Relaxed structures: V2Sn3S8Se2

Biaxial strain was applied to V2Sn3S8Se2 in the (0001) plane. Positive strain is tensile. The atoms and the rest of the lattice relaxed, so that the only stress is the imposed one.

V2Sn3S8Se2 (P3m1), -3% biaxial strain in the (0001) plane, spin-polarized, relaxed in PBE+D3(BJ) (VASP):
{"group": "P3m1", "cell": {"a": 3.451, "c": 29.115}, "sites": [["S", "1a", 0, 0, 0.3514], ["S", "1a", 0, 0, 0.5377], ["S", "1a", 0, 0, 0.7533], ["S", "1a", 0, 0, 0.955], ["S", "1c", "2/3", "1/3", 0.0472], ["S", "1c", "2/3", "1/3", 0.2571], ["S", "1c", "2/3", "1/3", 0.4436], ["S", "1c", "2/3", "1/3", 0.8601], ["Se", "1a", 0, 0, 0.1438], ["Se", "1c", "2/3", "1/3", 0.6507], ["Sn", "1b", "1/3", "2/3", 0.2037], ["Sn", "1b", "1/3", "2/3", 0.591], ["Sn", "1b", "1/3", "2/3", 0.8069], ["V", "1b", "1/3", "2/3", 0.001], ["V", "1b", "1/3", "2/3", 0.3975]]}

V2Sn3S8Se2 (P3m1), -1.5% biaxial strain in the (0001) plane, spin-polarized, relaxed in PBE+D3(BJ) (VASP):
{"group": "P3m1", "cell": {"a": 3.504, "c": 28.827}, "sites": [["S", "1a", 0, 0, 0.3516], ["S", "1a", 0, 0, 0.5376], ["S", "1a", 0, 0, 0.7537], ["S", "1a", 0, 0, 0.9554], ["S", "1c", "2/3", "1/3", 0.047], ["S", "1c", "2/3", "1/3", 0.257], ["S", "1c", "2/3", "1/3", 0.4431], ["S", "1c", "2/3", "1/3", 0.8602], ["Se", "1a", 0, 0, 0.144], ["Se", "1c", "2/3", "1/3", 0.6504], ["Sn", "1b", "1/3", "2/3", 0.2037], ["Sn", "1b", "1/3", "2/3", 0.5908], ["Sn", "1b", "1/3", "2/3", 0.8072], ["V", "1b", "1/3", "2/3", 0.0011], ["V", "1b", "1/3", "2/3", 0.3973]]}

V2Sn3S8Se2 (P3m1), +1.5% biaxial strain in the (0001) plane, spin-polarized, relaxed in PBE+D3(BJ) (VASP):
{"group": "P3m1", "cell": {"a": 3.611, "c": 27.875}, "sites": [["S", "1a", 0, 0, 0.3513], ["S", "1a", 0, 0, 0.5359], ["S", "1a", 0, 0, 0.7543], ["S", "1a", 0, 0, 0.9569], ["S", "1c", "2/3", "1/3", 0.0475], ["S", "1c", "2/3", "1/3", 0.2575], ["S", "1c", "2/3", "1/3", 0.4417], ["S", "1c", "2/3", "1/3", 0.8618], ["Se", "1a", 0, 0, 0.1436], ["Se", "1c", "2/3", "1/3", 0.6496], ["Sn", "1b", "1/3", "2/3", 0.2035], ["Sn", "1b", "1/3", "2/3", 0.5898], ["Sn", "1b", "1/3", "2/3", 0.8082], ["V", "1b", "1/3", "2/3", 0.0019], ["V", "1b", "1/3", "2/3", 0.3966]]}

V2Sn3S8Se2 (P3m1), +3% biaxial strain in the (0001) plane, spin-polarized, relaxed in PBE+D3(BJ) (VASP):
{"group": "P3m1", "cell": {"a": 3.664, "c": 27.478}, "sites": [["S", "1a", 0, 0, 0.3516], ["S", "1a", 0, 0, 0.5354], ["S", "1a", 0, 0, 0.7544], ["S", "1a", 0, 0, 0.9577], ["S", "1c", "2/3", "1/3", 0.0472], ["S", "1c", "2/3", "1/3", 0.2577], ["S", "1c", "2/3", "1/3", 0.4409], ["S", "1c", "2/3", "1/3", 0.8622], ["Se", "1a", 0, 0, 0.1436], ["Se", "1c", "2/3", "1/3", 0.6494], ["Sn", "1b", "1/3", "2/3", 0.2036], ["Sn", "1b", "1/3", "2/3", 0.5894], ["Sn", "1b", "1/3", "2/3", 0.8085], ["V", "1b", "1/3", "2/3", 0.0021], ["V", "1b", "1/3", "2/3", 0.3963]]}

V2Sn3S8Se2 (P3m1), +3% biaxial strain in the (0001) plane, other dimensions held, spin-polarized, relaxed in PBE+D3(BJ) (VASP):
{"group": "P3m1", "cell": {"a": 3.664, "c": 28.362}, "sites": [["S", "1a", 0, 0, 0.3524], ["S", "1a", 0, 0, 0.5361], ["S", "1a", 0, 0, 0.7566], ["S", "1a", 0, 0, 0.9595], ["S", "1c", "2/3", "1/3", 0.0467], ["S", "1c", "2/3", "1/3", 0.256], ["S", "1c", "2/3", "1/3", 0.4394], ["S", "1c", "2/3", "1/3", 0.8614], ["Se", "1a", 0, 0, 0.1451], ["Se", "1c", "2/3", "1/3", 0.6469], ["Sn", "1b", "1/3", "2/3", 0.2034], ["Sn", "1b", "1/3", "2/3", 0.5887], ["Sn", "1b", "1/3", "2/3", 0.8092], ["V", "1b", "1/3", "2/3", 0.0028], ["V", "1b", "1/3", "2/3", 0.396]]}
